Crystal record: GaAl2S3 (C2/m)

This crystal was modelled from GaAl2Te3 (C2/m) by replacing Te by S.

The geometry is from HSE06+D3 (VASP, 450 eV cutoff) under symmetry constraints. Values from r2SCAN+D3(BJ) (VASP) and the machine-learned potential SevenNet-0+D3(BJ) follow a separate relaxation.

Computing times, on virtual CPUs of a shared Intel Xeon server
Method | k-points | One run
HSE06+D3 (VASP) | 4×4×2 | not given
r2SCAN+D3(BJ) (VASP) | 6×6×3 | not given
r2SCAN (GPAW) | 6×6×3 | 5 min on 4 CPUs
r2SCAN-L (VASP) | 6×6×3 | not given
r2SCANh (VASP) | 4×4×2 | not given
SevenNet-0+D3(BJ) | n/a | under 1 s on 1 CPU
One run is the wall time to compute the 12-atom cell from scratch, at fixed geometry with those k-points, plus any analysis of its bands, orbitals and charges, which differs between methods. Semilocal runs correct the energies, forces and stresses of HSE06+D3 (VASP) for a coarse k-mesh, and a single run's time leaves them out.

The formation energy's elemental references include the S8 molecule. HSE06+D3 (VASP): In tests on layered crystals, this functional mostly had a layer's own lattice within 1%, but put the layers 2 to 3% too far apart. The HSE06+D3 k-mesh is coarse, which can put its gap about 0.05 eV off.

data_GaAl2S3
_symmetry_space_group_name_H-M 'C2/m'
_symmetry_Int_Tables_number 12
_cell_length_a 16.565
_cell_length_b 3.564
_cell_length_c 9.533
_cell_angle_alpha 90
_cell_angle_beta 105.64
_cell_angle_gamma 90
loop_
_atom_site_label
_atom_site_fract_x
_atom_site_fract_y
_atom_site_fract_z
Al1 0.136 0 0.4332
Al2 0.572 0 0.0935
Ga1 0.2495 0 0.3108
S1 0.1567 0 0.0729
S2 0.1568 0 0.6788
S3 0.5536 0 0.3311

Band gap (eV): HSE06+D3 gives 2.67, r2SCAN+D3(BJ) gives 2.14
Formation energy (eV/atom): r2SCAN+D3(BJ) gives −0.955, SevenNet-0+D3(BJ) gives −0.820
Volume per atom (Å³): HSE06+D3 gives 22.58, r2SCAN+D3(BJ) gives 21.87, SevenNet-0+D3(BJ) gives 20.56
Bulk modulus (GPa): SevenNet-0+D3(BJ) gives 34
Harmonic-mean electron mass (m_e): r2SCAN+D3(BJ) gives 0.739
Harmonic-mean hole mass (m_e): r2SCAN+D3(BJ) gives 1.32

In HSE06+D3 the gap is indirect. r2SCAN-L in the program VASP disagrees on the harmonic-mean hole mass, giving 1.66 m_e.

At 0 K, SevenNet-0+D3(BJ) finds no imaginary vibration in a supercell of 48 atoms.